Relaxed structures: NbMo3S8

Biaxial strain was applied to NbMo3S8 in the (010) plane. Positive strain is tensile. Indices refer to the conventional cell of the ordered crystal (Pmm2). On the hexagonal axes of the simpler crystal in which Nb and Mo aren't told apart, (010) is of the type {0001}. The atoms and the rest of the lattice relaxed, so that the only stress is the imposed one.

NbMo3S8 (Pmm2), relaxed in LDA (SIESTA):
{"group": "Pmm2", "cell": {"a": 3.17, "b": 11.785, "c": 5.495}, "sites": [["Mo", "1a", 0, 0, 0.8332], ["Mo", "1c", 0.5, 0, 0.3333], ["Mo", "1d", 0.5, 0.5, 0.6649], ["Nb", "1b", 0, 0.5, 0.1692], ["S", "2g", 0, 0.1312, 0.1666], ["S", "2g", 0, 0.3681, 0.8288], ["S", "2h", 0.5, 0.1312, 0.6664], ["S", "2h", 0.5, 0.3657, 0.3379]]}

NbMo3S8 (Pmm2), -2.4% biaxial strain in the (010) plane, relaxed in r2SCAN+D3(BJ) (VASP):
{"group": "Pmm2", "cell": {"a": 3.137, "b": 12.27, "c": 5.437}, "sites": [["Mo", "1a", 0, 0, 0.8332], ["Mo", "1c", 0.5, 0, 0.3332], ["Mo", "1d", 0.5, 0.5, 0.6642], ["Nb", "1b", 0, 0.5, 0.1707], ["S", "2g", 0, 0.1273, 0.1666], ["S", "2g", 0, 0.3721, 0.8292], ["S", "2h", 0.5, 0.1273, 0.6664], ["S", "2h", 0.5, 0.3694, 0.3372]]}

NbMo3S8 (Pmm2), -2.4% biaxial strain in the (010) plane, relaxed in PBE+D3(BJ) (VASP):
{"group": "Pmm2", "cell": {"a": 3.113, "b": 11.995, "c": 5.395}, "sites": [["Mo", "1a", 0, 0, 0.8334], ["Mo", "1c", 0.5, 0, 0.3334], ["Mo", "1d", 0.5, 0.5, 0.6649], ["Nb", "1b", 0, 0.5, 0.1691], ["S", "2g", 0, 0.1313, 0.1668], ["S", "2g", 0, 0.3677, 0.829], ["S", "2h", 0.5, 0.1313, 0.6666], ["S", "2h", 0.5, 0.3653, 0.3372]]}

NbMo3S8 (Pmm2), -1.2% biaxial strain in the (010) plane, relaxed in r2SCAN+D3(BJ) (VASP):
{"group": "Pmm2", "cell": {"a": 3.176, "b": 12.215, "c": 5.504}, "sites": [["Mo", "1a", 0, 0, 0.8332], ["Mo", "1c", 0.5, 0, 0.3332], ["Mo", "1d", 0.5, 0.5, 0.664], ["Nb", "1b", 0, 0.5, 0.1708], ["S", "2g", 0, 0.1268, 0.1666], ["S", "2g", 0, 0.3727, 0.829], ["S", "2h", 0.5, 0.1268, 0.6665], ["S", "2h", 0.5, 0.37, 0.3373]]}

NbMo3S8 (Pmm2), -1.2% biaxial strain in the (010) plane, relaxed in PBE+D3(BJ) (VASP):
{"group": "Pmm2", "cell": {"a": 3.151, "b": 11.949, "c": 5.461}, "sites": [["Mo", "1a", 0, 0, 0.8333], ["Mo", "1c", 0.5, 0, 0.3333], ["Mo", "1d", 0.5, 0.5, 0.6648], ["Nb", "1b", 0, 0.5, 0.1695], ["S", "2g", 0, 0.1306, 0.1667], ["S", "2g", 0, 0.3685, 0.829], ["S", "2h", 0.5, 0.1307, 0.6665], ["S", "2h", 0.5, 0.366, 0.3375]]}

NbMo3S8 (Pmm2), +1.2% biaxial strain in the (010) plane, relaxed in r2SCAN+D3(BJ) (VASP):
{"group": "Pmm2", "cell": {"a": 3.253, "b": 12.116, "c": 5.638}, "sites": [["Mo", "1a", 0, 0, 0.8333], ["Mo", "1c", 0.5, 0, 0.3333], ["Mo", "1d", 0.5, 0.5, 0.6639], ["Nb", "1b", 0, 0.5, 0.1706], ["S", "2g", 0, 0.1258, 0.1666], ["S", "2g", 0, 0.374, 0.8285], ["S", "2h", 0.5, 0.1259, 0.6666], ["S", "2h", 0.5, 0.3714, 0.3377]]}

NbMo3S8 (Pmm2), +1.2% biaxial strain in the (010) plane, relaxed in PBE+D3(BJ) (VASP):
{"group": "Pmm2", "cell": {"a": 3.228, "b": 11.873, "c": 5.594}, "sites": [["Mo", "1a", 0, 0, 0.8333], ["Mo", "1c", 0.5, 0, 0.3334], ["Mo", "1d", 0.5, 0.5, 0.6644], ["Nb", "1b", 0, 0.5, 0.1697], ["S", "2g", 0, 0.1293, 0.1667], ["S", "2g", 0, 0.3702, 0.8285], ["S", "2h", 0.5, 0.1294, 0.6666], ["S", "2h", 0.5, 0.3677, 0.3378]]}

NbMo3S8 (Pmm2), +2.4% biaxial strain in the (010) plane, relaxed in r2SCAN+D3(BJ) (VASP):
{"group": "Pmm2", "cell": {"a": 3.292, "b": 12.073, "c": 5.704}, "sites": [["Mo", "1a", 0, 0, 0.8332], ["Mo", "1c", 0.5, 0, 0.3332], ["Mo", "1d", 0.5, 0.5, 0.664], ["Nb", "1b", 0, 0.5, 0.1706], ["S", "2g", 0, 0.1253, 0.1665], ["S", "2g", 0, 0.3747, 0.8284], ["S", "2h", 0.5, 0.1254, 0.6665], ["S", "2h", 0.5, 0.3721, 0.3381]]}

NbMo3S8 (Pmm2), +2.4% biaxial strain in the (010) plane, relaxed in PBE+D3(BJ) (VASP):
{"group": "Pmm2", "cell": {"a": 3.266, "b": 11.84, "c": 5.66}, "sites": [["Mo", "1a", 0, 0, 0.8331], ["Mo", "1c", 0.5, 0, 0.3332], ["Mo", "1d", 0.5, 0.5, 0.6645], ["Nb", "1b", 0, 0.5, 0.17], ["S", "2g", 0, 0.1287, 0.1665], ["S", "2g", 0, 0.371, 0.8284], ["S", "2h", 0.5, 0.1288, 0.6665], ["S", "2h", 0.5, 0.3686, 0.3382]]}

NbMo3S8 (Pmm2), +2.4% biaxial strain in the (010) plane, relaxed in LDA (SIESTA):
{"group": "Pmm2", "cell": {"a": 3.246, "b": 11.693, "c": 5.627}, "sites": [["Mo", "1a", 0, 0, 0.8328], ["Mo", "1c", 0.5, 0, 0.3329], ["Mo", "1d", 0.5, 0.5, 0.6651], ["Nb", "1b", 0, 0.5, 0.1697], ["S", "2g", 0, 0.1301, 0.1662], ["S", "2g", 0, 0.3696, 0.8287], ["S", "2h", 0.5, 0.1301, 0.6661], ["S", "2h", 0.5, 0.3672, 0.3387]]}

NbMo3S8 (Pmm2), +2.4% biaxial strain in the (010) plane, other dimensions held, relaxed in r2SCAN+D3(BJ) (VASP):
{"group": "Pmm2", "cell": {"a": 3.292, "b": 12.164, "c": 5.704}, "sites": [["Mo", "1a", 0, 0, 0.8332], ["Mo", "1c", 0.5, 0, 0.3332], ["Mo", "1d", 0.5, 0.5, 0.6639], ["Nb", "1b", 0, 0.5, 0.1706], ["S", "2g", 0, 0.1245, 0.1665], ["S", "2g", 0, 0.3755, 0.8284], ["S", "2h", 0.5, 0.1245, 0.6665], ["S", "2h", 0.5, 0.373, 0.338]]}

NbMo3S8 (Pmm2), +2.4% biaxial strain in the (010) plane, other dimensions held, relaxed in PBE+D3(BJ) (VASP):
{"group": "Pmm2", "cell": {"a": 3.266, "b": 11.916, "c": 5.66}, "sites": [["Mo", "1a", 0, 0, 0.8331], ["Mo", "1c", 0.5, 0, 0.3332], ["Mo", "1d", 0.5, 0.5, 0.6645], ["Nb", "1b", 0, 0.5, 0.17], ["S", "2g", 0, 0.128, 0.1665], ["S", "2g", 0, 0.3717, 0.8285], ["S", "2h", 0.5, 0.128, 0.6664], ["S", "2h", 0.5, 0.3693, 0.3382]]}
